Relaxed structures: MoV3O8

In MoV3O8, every O atom was replaced by S or Se. Each began in the structure of MoV3O8, and the atoms and the lattice relaxed within its symmetry.

MoV3O8 (C2/m), spin-polarized, relaxed in LDA (SIESTA) (doubtful):
{"group": "C2/m", "cell": {"a": 9.217, "b": 5.451, "c": 4.611, "beta": 90.52}, "sites": [["Mo", "2c", 0, 0, 0.5], ["O", "4i", 0.1478, 0, 0.8011], ["O", "4i", 0.1487, 0.5, 0.7935], ["O", "8j", 0.1054, 0.2559, 0.2898], ["V", "2d", 0, 0.5, 0.5], ["V", "4e", 0.25, 0.25, 0]]}

MoV3S8 (C2/m), relaxed in PBEsol (Quantum ESPRESSO):
{"group": "C2/m", "cell": {"a": 10.259, "b": 6.22, "c": 5.879, "beta": 90.43}, "sites": [["Mo", "2c", 0, 0, 0.5], ["S", "4i", 0.1062, 0, 0.8576], ["S", "4i", 0.1088, 0.5, 0.8484], ["S", "8j", 0.1479, 0.2547, 0.3533], ["V", "2d", 0, 0.5, 0.5], ["V", "4e", 0.25, 0.25, 0]]}

MoV3S8 (C2/m), relaxed in LDA (CP2K):
{"group": "C2/m", "cell": {"a": 10.157, "b": 6.192, "c": 5.844, "beta": 90.36}, "sites": [["Mo", "2c", 0, 0, 0.5], ["S", "4i", 0.1042, 0, 0.861], ["S", "4i", 0.1066, 0.5, 0.8516], ["S", "8j", 0.1494, 0.2552, 0.3549], ["V", "2d", 0, 0.5, 0.5], ["V", "4e", 0.25, 0.25, 0]]}

MoV3Se8 (C2/m), spin-polarized, relaxed in r2SCAN (VASP):
{"group": "C2/m", "cell": {"a": 10.909, "b": 6.965, "c": 6.311, "beta": 90.25}, "sites": [["Mo", "2c", 0, 0, 0.5], ["Se", "4i", 0.1065, 0, 0.8603], ["Se", "4i", 0.1072, 0.5, 0.8584], ["Se", "8j", 0.145, 0.2516, 0.3584], ["V", "2d", 0, 0.5, 0.5], ["V", "4e", 0.25, 0.25, 0]]}

MoV3Se8 (C2/m), spin-polarized, relaxed in LDA (SIESTA):
{"group": "C2/m", "cell": {"a": 10.877, "b": 6.56, "c": 6.202, "beta": 90.28}, "sites": [["Mo", "2c", 0, 0, 0.5], ["Se", "4i", 0.1045, 0, 0.8584], ["Se", "4i", 0.1055, 0.5, 0.853], ["Se", "8j", 0.1481, 0.2537, 0.3524], ["V", "2d", 0, 0.5, 0.5], ["V", "4e", 0.25, 0.25, 0]]}
